Relaxed structures: NiAuCu2Sn8

In NiAuCu2Sn8, every Ni atom was replaced by Ag or In. Each began in the structure of NiAuCu2Sn8, and the atoms and the lattice relaxed within its symmetry.

NiAuCu2Sn8 (I4/mmm), relaxed in r2SCAN (our DFT code):
{"group": "I4/mmm", "cell": {"a": 6.471, "c": 12.884}, "sites": [["Au", "2a", 0, 0, 0], ["Cu", "4d", 0, 0.5, 0.25], ["Ni", "2b", 0, 0, 0.5], ["Sn", "16m", 0.2404, 0.2404, 0.3744]]}

NiAuCu2Sn8 (I4/mmm), relaxed in PBEsol (our DFT code):
{"group": "I4/mmm", "cell": {"a": 6.433, "c": 12.811}, "sites": [["Au", "2a", 0, 0, 0], ["Cu", "4d", 0, 0.5, 0.25], ["Ni", "2b", 0, 0, 0.5], ["Sn", "16m", 0.2408, 0.2408, 0.3743]]}

NiAuCu2Sn8 (I4/mmm), relaxed in N12 (VASP):
{"group": "I4/mmm", "cell": {"a": 6.443, "c": 12.817}, "sites": [["Au", "2a", 0, 0, 0], ["Cu", "4d", 0, 0.5, 0.25], ["Ni", "2b", 0, 0, 0.5], ["Sn", "16m", 0.2403, 0.2403, 0.3745]]}

NiAuCu2Sn8 (I4/mmm), relaxed in r2SCAN+rVV10 (our DFT code):
{"group": "I4/mmm", "cell": {"a": 6.438, "c": 12.82}, "sites": [["Au", "2a", 0, 0, 0], ["Cu", "4d", 0, 0.5, 0.25], ["Ni", "2b", 0, 0, 0.5], ["Sn", "16m", 0.2406, 0.2406, 0.3743]]}

NiAuCu2Sn8 (I4/mmm), relaxed in HSE06 (our DFT code):
{"group": "I4/mmm", "cell": {"a": 6.471, "c": 12.952}, "sites": [["Au", "2a", 0, 0, 0], ["Cu", "4d", 0, 0.5, 0.25], ["Ni", "2b", 0, 0, 0.5], ["Sn", "16m", 0.2401, 0.2401, 0.3751]]}

AgAuCu2Sn8 (I4/mmm), relaxed in PBEsol (our DFT code):
{"group": "I4/mmm", "cell": {"a": 6.519, "c": 13.186}, "sites": [["Ag", "2b", 0, 0, 0.5], ["Au", "2a", 0, 0, 0], ["Cu", "4d", 0, 0.5, 0.25], ["Sn", "16m", 0.2496, 0.2496, 0.1309]]}

AgAuCu2Sn8 (I4/mmm), relaxed in HSE06 (our DFT code):
{"group": "I4/mmm", "cell": {"a": 6.583, "c": 13.306}, "sites": [["Ag", "2b", 0, 0, 0.5], ["Au", "2a", 0, 0, 0], ["Cu", "4d", 0, 0.5, 0.25], ["Sn", "16m", 0.2489, 0.2489, 0.1306]]}

InAuCu2Sn8 (I4/mmm), relaxed in PBEsol (our DFT code):
{"group": "I4/mmm", "cell": {"a": 6.537, "c": 13.749}, "sites": [["Au", "2a", 0, 0, 0], ["Cu", "4d", 0, 0.5, 0.25], ["In", "2b", 0, 0, 0.5], ["Sn", "16m", 0.2427, 0.2427, 0.1354]]}

InAuCu2Sn8 (I4/mmm), relaxed in N12 (VASP):
{"group": "I4/mmm", "cell": {"a": 6.544, "c": 13.788}, "sites": [["Au", "2a", 0, 0, 0], ["Cu", "4d", 0, 0.5, 0.25], ["In", "2b", 0, 0, 0.5], ["Sn", "16m", 0.2433, 0.2433, 0.1356]]}

InAuCu2Sn8 (I4/mmm), relaxed in r2SCAN+rVV10 (our DFT code):
{"group": "I4/mmm", "cell": {"a": 6.538, "c": 13.806}, "sites": [["Au", "2a", 0, 0, 0], ["Cu", "4d", 0, 0.5, 0.25], ["In", "2b", 0, 0, 0.5], ["Sn", "16m", 0.2423, 0.2423, 0.1356]]}

InAuCu2Sn8 (I4/mmm), relaxed in HSE06 (our DFT code):
{"group": "I4/mmm", "cell": {"a": 6.597, "c": 13.88}, "sites": [["Au", "2a", 0, 0, 0], ["Cu", "4d", 0, 0.5, 0.25], ["In", "2b", 0, 0, 0.5], ["Sn", "16m", 0.2419, 0.2419, 0.135]]}
